Relaxed structures: Sr3BiO6

One point defect at a time was put into Sr3BiO6: Sr vacancy; Sr-on-Bi antisite (site 2 of 2). The perfect cell has 40 atoms. Its lattice was held, and the atoms relaxed.

Sr3BiO6 (R-3), relaxed in r2SCAN:
{"group": "R-3", "cell": {"a": 10.122, "c": 11.811}, "sites": [["Bi", "3a", 0, 0, 0], ["Bi", "3b", 0, 0, 0.5], ["O", "18f", 0.0258, 0.8489, 0.8917], ["O", "18f", 0.0285, 0.8374, 0.4066], ["Sr", "18f", 0.0376, 0.7696, 0.2082]]}

Sr3BiO6 (R-3), relaxed in PBEsol:
{"group": "R-3", "cell": {"a": 10.067, "c": 11.771}, "sites": [["Bi", "3a", 0, 0, 0], ["Bi", "3b", 0, 0, 0.5], ["O", "18f", 0.026, 0.8482, 0.8904], ["O", "18f", 0.029, 0.8357, 0.4066], ["Sr", "18f", 0.0376, 0.7698, 0.2086]]}

Sr3BiO6 (R-3), relaxed in r2SCAN+rVV10+SOC:
{"group": "R-3", "cell": {"a": 10.087, "c": 11.745}, "sites": [["Bi", "3a", 0, 0, 0], ["Bi", "3b", 0, 0, 0.5], ["O", "18f", 0.0259, 0.8486, 0.8915], ["O", "18f", 0.0276, 0.8366, 0.4062], ["Sr", "18f", 0.0378, 0.7695, 0.2078]]}

A neutral Sr vacancy in Sr3BiO6 (R-3), 40-atom cell, relaxed in r2SCAN:
39
Lattice="5.0611 2.922 -7.8738 -5.0611 2.922 -7.8738 0 5.844 7.8738" pbc="T T T"
O -1.069 4.873 -11.2
O 1.841 5.666 -10.914
O -0.606 7.707 -10.818
Bi 0.035 5.966 -9.82
O 0.801 4.347 -8.77
O -1.759 6.153 -8.723
O 1.169 7.367 -8.715
Bi 4.991 2.945 -7.812
O 3.32 3.115 -6.579
Sr 0.871 3.357 -6.562
O 0.592 10.115 -6.596
O -4.132 4.243 -6.498
Sr -2.559 6.128 -6.407
Sr 1.55 7.841 -6.345
Sr -2.6 2.587 -5.399
O 1.577 5.465 -5.381
Sr -1.564 9.61 -5.405
O -1.013 4.451 -5.308
Sr 4.021 5.204 -5.294
O -0.661 7.324 -5.283
Bi 0.005 5.777 -4.013
O 1.354 7.058 -3.077
O -1.65 5.898 -2.795
O 0.664 4.283 -2.659
Sr 1.636 2.018 -2.437
Sr -3.945 6.545 -2.37
Sr 2.472 9.12 -2.441
Sr 2.52 5.551 -1.453
Sr -1.502 3.833 -1.416
O -0.632 1.562 -1.277
O 3.994 7.489 -1.249
O -3.495 8.655 -1.208
O 1.749 5.569 0.879
O -1.114 4.306 0.978
O -0.806 7.37 1.019
Bi 0.002 5.746 2.044
O 0.69 4.117 3.14
O -1.817 6.092 3.112
O 1.106 7.196 3.112

A neutral Sr vacancy in Sr3BiO6 (R-3), 40-atom cell, relaxed in PBEsol:
39
Lattice="5.0334 2.9061 -7.8476 -5.0334 2.9061 -7.8476 0 5.8121 7.8476" pbc="T T T"
O -1.083 4.822 -11.155
O 1.841 5.624 -10.889
O -0.617 7.681 -10.784
Bi 0.031 5.933 -9.792
O 0.824 4.322 -8.737
O -1.772 6.12 -8.692
O 1.172 7.342 -8.691
Bi 4.967 2.928 -7.789
O 0.597 10.054 -6.557
O 3.303 3.103 -6.535
Sr 0.879 3.353 -6.541
O -4.097 4.228 -6.468
Sr -2.54 6.098 -6.384
Sr 1.537 7.794 -6.333
Sr -2.577 2.572 -5.382
O 1.583 5.439 -5.366
Sr -1.551 9.564 -5.383
O -1.005 4.424 -5.314
Sr 4.005 5.179 -5.277
O -0.656 7.295 -5.274
Bi 0.005 5.743 -3.995
O 1.337 7.021 -3.023
O -1.669 5.84 -2.788
O 0.656 4.247 -2.627
Sr 1.622 2.005 -2.428
Sr -3.936 6.507 -2.372
Sr 2.461 9.066 -2.443
Sr -1.504 3.803 -1.41
Sr 2.501 5.518 -1.441
O -0.636 1.557 -1.291
O 3.959 7.44 -1.255
O -3.47 8.599 -1.222
O 1.764 5.535 0.883
O -1.122 4.278 0.968
O -0.781 7.366 1.013
Bi -0.001 5.723 2.037
O 0.69 4.078 3.127
O -1.829 6.059 3.099
O 1.116 7.174 3.105

A neutral Sr-on-Bi antisite (site 2 of 2) in Sr3BiO6 (R-3), 40-atom cell, relaxed in r2SCAN:
{"group": "R-3", "cell": {"a": 10.122, "c": 23.621}, "sites": [["Bi", "3a", 0, 0, 0], ["Bi", "6c", 0, 0, 0.2547], ["O", "18f", 0.0243, 0.85, 0.3093], ["O", "18f", 0.0253, 0.837, 0.0466], ["O", "18f", 0.0253, 0.8494, 0.7994], ["O", "18f", 0.0371, 0.8063, 0.5462], ["Sr", "3b", 0, 0, 0.5], ["Sr", "18f", 0.0332, 0.7736, 0.1467], ["Sr", "18f", 0.0375, 0.7633, 0.6457]]}

A neutral Sr-on-Bi antisite (site 2 of 2) in Sr3BiO6 (R-3), 40-atom cell, relaxed in PBEsol:
{"group": "R-3", "cell": {"a": 10.067, "c": 23.543}, "sites": [["Bi", "3a", 0, 0, 0], ["Bi", "6c", 0, 0, 0.2545], ["O", "18f", 0.0245, 0.8493, 0.3097], ["O", "18f", 0.0255, 0.8489, 0.8004], ["O", "18f", 0.0258, 0.8351, 0.0466], ["O", "18f", 0.0373, 0.8064, 0.5459], ["Sr", "3b", 0, 0, 0.5], ["Sr", "18f", 0.0336, 0.7735, 0.1465], ["Sr", "18f", 0.0375, 0.764, 0.6451]]}

A neutral Sr-on-Bi antisite (site 2 of 2) in Sr3BiO6 (R-3), 40-atom cell, relaxed in r2SCAN+rVV10+SOC:
{"group": "R-3", "cell": {"a": 10.087, "c": 23.49}, "sites": [["Bi", "3a", 0, 0, 0], ["Bi", "6c", 0, 0, 0.2547], ["O", "18f", 0.0244, 0.8497, 0.3095], ["O", "18f", 0.0248, 0.8365, 0.0469], ["O", "18f", 0.0251, 0.8487, 0.7994], ["O", "18f", 0.0368, 0.8064, 0.5463], ["Sr", "3b", 0, 0, 0.5], ["Sr", "18f", 0.0331, 0.7737, 0.1468], ["Sr", "18f", 0.0377, 0.7634, 0.6459]]}
